Relaxed structures: CoCu2Al4

Films of CoCu2Al4 were cut with (001), (100) or (110) faces. Each has the bulk's composition, and bare surfaces. Indices refer to the conventional cell of the ordered crystal (C2/m). The in-plane lattice was held at the bulk's, and all atoms relaxed.

The (001) surface of CoCu2Al4 (C2/m), 8.0 Å film, relaxed in r2SCAN:
7
Lattice="4.3906 0.0032 0 -0.8811 2.6351 0 0 0 19.7683" pbc="T T F"
Al 0.589 0.197 6.605
Cu 2.877 0.962 7.767
Al 0.759 1.719 8.839
Co 3.103 2.502 9.884
Al 1.937 0.648 10.929
Cu -0.181 1.404 12.001
Al 2.107 2.169 13.163

The (001) surface of CoCu2Al4 (C2/m), 8.0 Å film, relaxed in PBEsol:
7
Lattice="4.3731 -0.006 0 -0.8831 2.6412 0 0 0 19.7683" pbc="T T F"
Al 0.606 0.203 6.583
Cu 2.878 0.962 7.766
Al 0.758 1.722 8.834
Co 3.085 2.5 9.884
Al 1.922 0.643 10.934
Cu -0.197 1.402 12.002
Al 2.074 2.162 13.185

The (001) surface of CoCu2Al4 (C2/m), 8.0 Å film, relaxed in r2SCAN+rVV10:
7
Lattice="4.385 0.0051 0 -0.8788 2.6283 0 0 0 19.7683" pbc="T T F"
Al 0.593 0.198 6.6
Cu 2.879 0.963 7.775
Al 0.76 1.715 8.838
Co 3.1 2.498 9.884
Al 1.933 0.646 10.93
Cu -0.185 1.399 11.994
Al 2.101 2.163 13.169

The (100) surface of CoCu2Al4 (C2/m), 12.5 Å film, relaxed in r2SCAN:
21
Lattice="2.7785 0 0 0 8.0073 0 0 0 24.7019" pbc="T T F"
Al 0 0.769 6.663
Al 1.389 3.305 6.731
Cu 0 5.697 7.533
Co 1.389 7.756 8.332
Cu 0 2.075 8.83
Al 1.389 4.319 9.171
Al 0 6.602 9.985
Al 1.389 0.735 10.649
Al 0 3.084 11.155
Cu 1.389 5.286 11.697
Co 0 7.561 12.351
Cu 1.389 1.829 13.005
Al 0 4.031 13.546
Al 1.389 6.38 14.053
Al 0 0.514 14.717
Al 1.389 2.796 15.531
Cu 0 5.04 15.872
Co 1.389 7.367 16.37
Cu 0 1.418 17.169
Al 1.389 3.81 17.971
Al 0 6.346 18.039

The (100) surface of CoCu2Al4 (C2/m), 12.5 Å film, relaxed in PBEsol:
21
Lattice="2.7849 0 0 0 8.0188 0 0 0 24.7019" pbc="T T F"
Al 0 0.647 6.667
Al 1.392 3.166 6.717
Cu 0 5.816 7.579
Co 1.392 7.799 8.396
Cu 0 2.052 8.828
Al 1.392 4.322 9.097
Al 0 6.605 10.02
Al 1.392 0.753 10.674
Al 0 3.127 11.132
Cu 1.392 5.284 11.703
Co 0 7.572 12.351
Cu 1.392 1.841 12.999
Al 0 3.999 13.57
Al 1.392 6.372 14.028
Al 0 0.521 14.682
Al 1.392 2.803 15.605
Cu 0 5.074 15.874
Co 1.392 7.345 16.306
Cu 0 1.309 17.123
Al 1.392 3.959 17.985
Al 0 6.478 18.035

The (100) surface of CoCu2Al4 (C2/m), 12.5 Å film, relaxed in r2SCAN+rVV10:
21
Lattice="2.7713 0 0 0 7.98 0 0 0 24.7019" pbc="T T F"
Al 0 0.752 6.66
Al 1.386 3.289 6.728
Cu 0 5.686 7.537
Co 1.386 7.731 8.34
Cu 0 2.064 8.827
Al 1.386 4.302 9.167
Al 0 6.575 9.991
Al 1.386 0.735 10.649
Al 0 3.078 11.153
Cu 1.386 5.269 11.703
Co 0 7.535 12.351
Cu 1.386 1.822 12.999
Al 0 4.013 13.549
Al 1.386 6.356 14.053
Al 0 0.516 14.711
Al 1.386 2.789 15.535
Cu 0 5.027 15.875
Co 1.386 7.34 16.362
Cu 0 1.405 17.165
Al 1.386 3.802 17.974
Al 0 6.339 18.042

The (110) surface of CoCu2Al4 (C2/m), 7.9 Å film, relaxed in r2SCAN:
21
Lattice="8.0073 -0.0041 0 -0.2253 4.3849 0 0 0 20.4992" pbc="T T F"
Al 5.256 3.528 6.867
Al 6.812 1.378 6.953
Cu 2.712 3.378 7.03
Al 3.888 1.274 7.121
Co 7.568 3.573 7.667
Al 1.114 1.559 8.019
Cu 5.552 2.349 9.037
Cu 1.721 3.816 9.156
Al 6.839 0.245 9.476
Al 3.299 1.532 9.736
Co 7.783 2.612 10.25
Al 4.26 3.697 10.764
Al 0.945 0.599 11.023
Cu 5.837 1.413 11.343
Cu 2.006 2.88 11.462
Al 6.445 3.67 12.48
Co -0.01 1.656 12.832
Al 3.67 3.955 13.378
Cu 4.847 1.851 13.469
Al 0.747 3.851 13.546
Al 2.303 1.701 13.632

The (110) surface of CoCu2Al4 (C2/m), 7.9 Å film, relaxed in PBEsol:
21
Lattice="8.0188 -0.0026 0 -0.2248 4.3673 0 0 0 20.4992" pbc="T T F"
Al 6.856 1.378 6.949
Al 5.291 3.514 6.878
Al 3.921 1.256 7.121
Cu 2.75 3.352 7.053
Co 7.609 3.565 7.691
Al 1.143 1.543 8.018
Cu 5.572 2.347 9.039
Cu 1.741 3.787 9.163
Al 6.838 0.251 9.483
Al 3.317 1.521 9.736
Co 7.795 2.603 10.25
Al 4.253 3.688 10.764
Al 0.957 0.591 11.016
Cu 5.829 1.422 11.336
Cu 1.998 2.862 11.46
Al 6.428 3.666 12.481
Co -0.038 1.645 12.808
Cu 4.82 1.858 13.447
Al 3.649 3.954 13.379
Al 2.279 1.695 13.621
Al 0.714 3.832 13.55

The (110) surface of CoCu2Al4 (C2/m), 7.9 Å film, relaxed in r2SCAN+rVV10:
21
Lattice="7.98 -0.0033 0 -0.2241 4.3793 0 0 0 20.4992" pbc="T T F"
Al 6.797 1.386 6.947
Al 5.239 3.539 6.868
Cu 2.681 3.396 7.034
Al 3.872 1.292 7.115
Co 7.561 3.573 7.673
Al 1.12 1.542 8.024
Cu 5.539 2.358 9.027
Cu 1.733 3.796 9.177
Al 6.816 0.252 9.473
Al 3.296 1.527 9.738
Co 7.757 2.61 10.25
Al 4.237 3.696 10.761
Al 0.942 0.592 11.026
Cu 5.8 1.427 11.322
Cu 1.995 2.865 11.472
Al 6.413 3.681 12.475
Co -0.028 1.651 12.826
Al 3.661 3.931 13.384
Cu 4.852 1.827 13.466
Al 2.294 1.684 13.631
Al 0.737 3.837 13.552
